Relaxed structures: Ti3Mo5N8

A uniaxial stress strained Ti3Mo5N8 along [001]. Positive strain is tensile. Indices refer to the conventional cell of the ordered crystal (Pmm2). On the hexagonal axes of the simpler crystal in which Ti and Mo aren't told apart, [001] is of the type <10-10>. The atoms and the rest of the lattice relaxed, so that the only stress is the imposed one.

Ti3Mo5N8 (Pmm2), relaxed in PBE (Quantum ESPRESSO):
{"group": "Pmm2", "cell": {"a": 2.865, "b": 11.19, "c": 4.953}, "sites": [["Mo", "1a", 0, 0, 0.0017], ["Mo", "1b", 0, 0.5, 0.9967], ["Mo", "1d", 0.5, 0.5, 0.5057], ["Mo", "2h", 0.5, 0.2482, 0.5], ["N", "2g", 0, 0.1232, 0.6642], ["N", "2g", 0, 0.3787, 0.3322], ["N", "2h", 0.5, 0.1222, 0.1667], ["N", "2h", 0.5, 0.3765, 0.8369], ["Ti", "1c", 0.5, 0, 0.4974], ["Ti", "2g", 0, 0.2476, 0.9993]]}

Ti3Mo5N8 (Pmm2), -1.5% uniaxial strain along [001], relaxed in r2SCAN (VASP):
{"group": "Pmm2", "cell": {"a": 2.873, "b": 11.204, "c": 4.87}, "sites": [["Mo", "1a", 0, 0, 0], ["Mo", "1b", 0, 0.5, 0.9981], ["Mo", "1d", 0.5, 0.5, 0.5073], ["Mo", "2h", 0.5, 0.2482, 0.4994], ["N", "2g", 0, 0.123, 0.6621], ["N", "2g", 0, 0.3792, 0.3342], ["N", "2h", 0.5, 0.1223, 0.1638], ["N", "2h", 0.5, 0.3765, 0.84], ["Ti", "1c", 0.5, 0, 0.4959], ["Ti", "2g", 0, 0.2473, 0.9998]]}

Ti3Mo5N8 (Pmm2), -1.5% uniaxial strain along [001], relaxed in PBE (Quantum ESPRESSO):
{"group": "Pmm2", "cell": {"a": 2.876, "b": 11.222, "c": 4.878}, "sites": [["Mo", "1a", 0, 0, 0.0005], ["Mo", "1b", 0, 0.5, 0.9981], ["Mo", "1d", 0.5, 0.5, 0.5064], ["Mo", "2h", 0.5, 0.248, 0.4998], ["N", "2g", 0, 0.1231, 0.6624], ["N", "2g", 0, 0.3788, 0.3341], ["N", "2h", 0.5, 0.122, 0.1649], ["N", "2h", 0.5, 0.3767, 0.8387], ["Ti", "1c", 0.5, 0, 0.4965], ["Ti", "2g", 0, 0.2475, 0.9994]]}

Ti3Mo5N8 (Pmm2), +1.5% uniaxial strain along [001], relaxed in r2SCAN (VASP):
{"group": "Pmm2", "cell": {"a": 2.852, "b": 11.137, "c": 5.018}, "sites": [["Mo", "1a", 0, 0, 0.0028], ["Mo", "1b", 0, 0.5, 0.9954], ["Mo", "1d", 0.5, 0.5, 0.5054], ["Mo", "2h", 0.5, 0.2484, 0.5001], ["N", "2g", 0, 0.1231, 0.6658], ["N", "2g", 0, 0.3788, 0.3303], ["N", "2h", 0.5, 0.1228, 0.1674], ["N", "2h", 0.5, 0.3759, 0.8365], ["Ti", "1c", 0.5, 0, 0.4978], ["Ti", "2g", 0, 0.2475, 0.9993]]}

Ti3Mo5N8 (Pmm2), +1.5% uniaxial strain along [001], relaxed in PBE (Quantum ESPRESSO):
{"group": "Pmm2", "cell": {"a": 2.855, "b": 11.16, "c": 5.027}, "sites": [["Mo", "1a", 0, 0, 0.0031], ["Mo", "1b", 0, 0.5, 0.9954], ["Mo", "1d", 0.5, 0.5, 0.5046], ["Mo", "2h", 0.5, 0.2482, 0.5005], ["N", "2g", 0, 0.1232, 0.6659], ["N", "2g", 0, 0.3786, 0.3304], ["N", "2h", 0.5, 0.1224, 0.1683], ["N", "2h", 0.5, 0.3763, 0.8353], ["Ti", "1c", 0.5, 0, 0.4983], ["Ti", "2g", 0, 0.2477, 0.9989]]}

Ti3Mo5N8 (Pmm2), +3% uniaxial strain along [001], relaxed in r2SCAN (VASP):
{"group": "Pmm2", "cell": {"a": 2.842, "b": 11.107, "c": 5.092}, "sites": [["Mo", "1a", 0, 0, 0.0047], ["Mo", "1b", 0, 0.5, 0.9941], ["Mo", "1d", 0.5, 0.5, 0.5039], ["Mo", "2h", 0.5, 0.2485, 0.5016], ["N", "2g", 0, 0.123, 0.6675], ["N", "2g", 0, 0.3787, 0.3285], ["N", "2h", 0.5, 0.1231, 0.1689], ["N", "2h", 0.5, 0.3759, 0.8352], ["Ti", "1c", 0.5, 0, 0.4989], ["Ti", "2g", 0, 0.2475, 0.9975]]}

Ti3Mo5N8 (Pmm2), +3% uniaxial strain along [001], relaxed in PBE (Quantum ESPRESSO):
{"group": "Pmm2", "cell": {"a": 2.845, "b": 11.132, "c": 5.101}, "sites": [["Mo", "1a", 0, 0, 0.0048], ["Mo", "1b", 0, 0.5, 0.9941], ["Mo", "1d", 0.5, 0.5, 0.5033], ["Mo", "2h", 0.5, 0.2483, 0.5014], ["N", "2g", 0, 0.1231, 0.6675], ["N", "2g", 0, 0.3786, 0.3287], ["N", "2h", 0.5, 0.1226, 0.1698], ["N", "2h", 0.5, 0.3762, 0.8339], ["Ti", "1c", 0.5, 0, 0.4993], ["Ti", "2g", 0, 0.2478, 0.998]]}

Ti3Mo5N8 (Pmm2), +3% uniaxial strain along [001], other dimensions held, relaxed in r2SCAN (VASP):
{"group": "Pmm2", "cell": {"a": 2.863, "b": 11.169, "c": 5.092}, "sites": [["Mo", "1a", 0, 0, 0.0041], ["Mo", "1b", 0, 0.5, 0.9946], ["Mo", "1d", 0.5, 0.5, 0.5047], ["Mo", "2h", 0.5, 0.2485, 0.5014], ["N", "2g", 0, 0.1232, 0.6666], ["N", "2g", 0, 0.379, 0.3296], ["N", "2h", 0.5, 0.123, 0.1681], ["N", "2h", 0.5, 0.3762, 0.8358], ["Ti", "1c", 0.5, 0, 0.4983], ["Ti", "2g", 0, 0.2475, 0.9976]]}

Ti3Mo5N8 (Pmm2), +3% uniaxial strain along [001], other dimensions held, relaxed in PBE (Quantum ESPRESSO):
{"group": "Pmm2", "cell": {"a": 2.865, "b": 11.189, "c": 5.101}, "sites": [["Mo", "1a", 0, 0, 0.0043], ["Mo", "1b", 0, 0.5, 0.9945], ["Mo", "1d", 0.5, 0.5, 0.504], ["Mo", "2h", 0.5, 0.2483, 0.5013], ["N", "2g", 0, 0.1233, 0.6667], ["N", "2g", 0, 0.3788, 0.3297], ["N", "2h", 0.5, 0.1225, 0.1691], ["N", "2h", 0.5, 0.3765, 0.8344], ["Ti", "1c", 0.5, 0, 0.4987], ["Ti", "2g", 0, 0.2477, 0.998]]}
